Crystal record: NbMoSe4 (P3m1)

This crystal was built from MoSe2 (R3m) by making a 3 + 3 superlattice of Mo and Nb (0001) planes.

VASP relaxed the cell in r2SCAN+D3(BJ), with PBE PAW potentials (Se, Nb_sv, Mo_sv), a 450 eV cutoff, Gaussian smearing of 0.1 eV. A copy was also relaxed with rev-vdW-DF2 (VASP).

Computing times, on virtual CPUs of a shared Intel Xeon server
Method | k-points | One run
r2SCAN+D3(BJ) (VASP) | 11×11×1 | 3.6 min on 6 CPUs
rev-vdW-DF2 (VASP) | 11×11×1 | 2.8 min on 8 CPUs
One run is the wall time to compute the 18-atom cell from scratch, at fixed geometry with those k-points, plus any analysis of its bands, orbitals and charges, which differs between methods.

The density of states is a broadened average over interpolated bands, and can be 20% or more from the value at the Fermi level itself.

The crystal is trigonal, P3m1 (No. 156), with a = 3.382 Å, c = 38.345 Å. Its sites are Se 1b (1/3, 2/3, 0.0431), 1b (1/3, 2/3, 0.5428), 1c (2/3, 1/3, 0.2108), 1c (2/3, 1/3, 0.7091), 1a (0, 0, 0.3784), 1a (0, 0, 0.8752), 1c (2/3, 1/3, 0.1228), 1c (2/3, 1/3, 0.6241), 1a (0, 0, 0.2904), 1a (0, 0, 0.7902), 1b (1/3, 2/3, 0.4578), 1b (1/3, 2/3, 0.9552); Nb 1a (0, 0, 0.9992), 1b (1/3, 2/3, 0.1669), 1c (2/3, 1/3, 0.3344); Mo 1a (0, 0, 0.5003), 1b (1/3, 2/3, 0.6666), 1c (2/3, 1/3, 0.8327).

Property | r2SCAN+D3(BJ) | rev-vdW-DF2
Formation energy (eV/atom) | −0.854 | −0.767
Volume per atom (Å³) | 21.10 | 21.01
Density of states within 0.4 eV of E_F (states/eV per atom) | 0.37 | 0.40

It has no band gap in r2SCAN+D3(BJ), and the states at the Fermi level are mainly Nb d and Se p.